Relaxed structures: Ga4TeSe3

The amount of Cl in Ga4TeSe3 was varied, by putting it in place of one Se atom (site 2 of 3) in cells of 72, 32 and 16 atoms. In each cell the atoms and the lattice relaxed.

Cl substituting for Se (site 2 of 3) in Ga4TeSe3 (P3m1), 3.7% Cl, relaxed in PBE+D3(BJ):
{"group": "R3m", "cell": {"a": 11.595, "c": 48.081}, "sites": [["Cl", "3a", 0, 0, 0.6814], ["Ga", "3a", 0, 0, 0.1161], ["Ga", "3a", 0, 0, 0.1668], ["Ga", "3a", 0, 0, 0.4495], ["Ga", "3a", 0, 0, 0.5002], ["Ga", "3a", 0, 0, 0.783], ["Ga", "3a", 0, 0, 0.8338], ["Ga", "9b", 0.2132, 0.4264, 0.3287], ["Ga", "9b", 0.2216, 0.1108, 0.9966], ["Ga", "9b", 0.2216, 0.4433, 0.2776], ["Ga", "9b", 0.2218, 0.1109, 0.3303], ["Ga", "9b", 0.222, 0.111, 0.9455], ["Ga", "9b", 0.2221, 0.111, 0.2791], ["Ga", "18c", 0.0003, 0.3336, 0.5002], ["Ga", "18c", 0.0003, 0.3335, 0.4494], ["Se", "3a", 0, 0, 0.0205], ["Se", "3a", 0, 0, 0.2556], ["Se", "3a", 0, 0, 0.354], ["Se", "3a", 0, 0, 0.5885], ["Se", "3a", 0, 0, 0.922], ["Se", "9b", 0.2221, 0.4442, 0.524], ["Se", "9b", 0.2221, 0.4443, 0.1904], ["Se", "9b", 0.2222, 0.1111, 0.1905], ["Se", "18c", 0.0005, 0.3348, 0.5884], ["Se", "18c", 0.0007, 0.3336, 0.6876], ["Te", "9b", 0.2214, 0.1107, 0.754], ["Te", "9b", 0.2222, 0.1111, 0.0874], ["Te", "9b", 0.2222, 0.1111, 0.4208]]}

Cl substituting for Se (site 2 of 3) in Ga4TeSe3 (P3m1), 8.33% Cl, relaxed in PBE+D3(BJ):
{"group": "P3m1", "cell": {"a": 7.744, "c": 16.082}, "sites": [["Cl", "1a", 0, 0, 0.6227], ["Ga", "1a", 0, 0, 0.1654], ["Ga", "1a", 0, 0, 0.317], ["Ga", "1b", "1/3", "2/3", 0.676], ["Ga", "1b", "1/3", "2/3", 0.8288], ["Ga", "3d", 0.3355, 0.1677, 0.8326], ["Ga", "3d", 0.3619, 0.181, 0.6795], ["Ga", "3d", 0.5, 0, 0.166], ["Ga", "3d", 0.5001, 0.0002, 0.318], ["Se", "1a", 0, 0, 0.8993], ["Se", "1b", "1/3", "2/3", 0.0953], ["Se", "3d", 0.0035, 0.5018, 0.9009], ["Se", "3d", 0.0037, 0.5019, 0.6017], ["Se", "3d", 0.3332, 0.1666, 0.0952], ["Te", "1b", "1/3", "2/3", 0.4035], ["Te", "3d", 0.3319, 0.166, 0.4033]]}

Cl substituting for Se (site 2 of 3) in Ga4TeSe3 (P3m1), 16.7% Cl, relaxed in PBE+D3(BJ):
16
Lattice="1.9157 -3.3174 -0.0001 -3.8506 -0.011 -0.0042 -0.0346 -0.0208 -31.8209" pbc="T T T"
Se -0.291 -2.24 -30.23
Ga -2.218 -1.141 -29.092
Ga -2.221 -1.143 -26.645
Se -0.297 -2.244 -25.496
Te -2.221 -1.145 -22.224
Ga -0.291 -2.243 -20.83
Ga -0.3 -2.248 -18.393
Se -2.226 -1.149 -17.255
Se -0.307 -0.044 -14.329
Ga -0.319 -2.262 -13.127
Ga -1.99 -1.016 -11.205
Cl 1.684 -3.316 -9.697
Te -2.163 -1.112 -6.551
Ga -0.228 -2.206 -5.152
Ga -0.243 -2.214 -2.717
Se -2.169 -1.115 -1.571
